Crystal record: NaAsS2 (Cc)

The starting structure is a calculated one from the Open Quantum Materials Database.

r2SCAN: meta-GGA DFT (our DFT code), gave the structure
HSE06: hybrid DFT (our DFT code), at the r2SCAN geometry
PBEsol: plane-wave DFT (VASP), relaxed for itself
PET-OMat-S: machine-learned potential, relaxed for itself

Computing times, on virtual CPUs of a shared AMD EPYC server
Method | k-points | One run
r2SCAN (our DFT code) | 5×5×5 | 74 s on 1 CPU
PBEsol (VASP) | 5×5×5 | not given
r2SCAN+D3(BJ) (our DFT code) | 5×5×5 | 51 s on 1 CPU
TASK (VASP) | 5×5×5 | not given
B1WC (VASP) | 3×3×3 | not given
HSE06 (our DFT code) | 3×3×3 | 52 s on 1 CPU
PET-OMat-S | n/a | under 1 s on 1 CPU
One run is the wall time to compute the 8-atom cell from scratch, at fixed geometry with those k-points, plus any analysis of its bands, orbitals and charges, which differs between methods.

The formation energy's elemental references include the S8 molecule.

The crystal is monoclinic (Cc). Its primitive cell in extended XYZ format, in Å:
8
Lattice="6.3266 -2.8879 -0.0204 6.3266 2.8879 -0.0204 -2.1896 0 5.2039" pbc="T T T"
Na 4.149 -1.517 5.169
Na 5.243 1.517 2.567
S 5.522 -1.36 2.684
S 6.617 1.36 0.082
S 8.863 -1.006 1.491
S 7.768 1.006 4.093
As 7.566 -1.226 3.429
As 8.66 1.226 0.827

Na has 6 S at 2.84 to 2.99 Å; As has 3 S at 2.18 to 2.34 Å.

Property | r2SCAN | HSE06 | PBEsol | PET-OMat-S
Band gap (eV) | 1.81 | 2.34 | 1.41 | n/a
Formation energy (eV/atom) | −0.739 | n/a | −0.601 | −0.612
Volume per atom (Å³) | 23.74 | n/a | 22.73 | 24.86
Mean static permittivity | 7.9 | n/a | 9.6 | n/a
Bulk modulus (GPa) | n/a | n/a | n/a | 16
Harmonic-mean electron mass (m_e) | 0.566 | n/a | 0.469 | n/a

In r2SCAN the gap is nearly direct; the valence edge is mainly S p; the conduction edge is mainly As p and S p.

At 0 K, r2SCAN finds no imaginary vibration at the zone centre.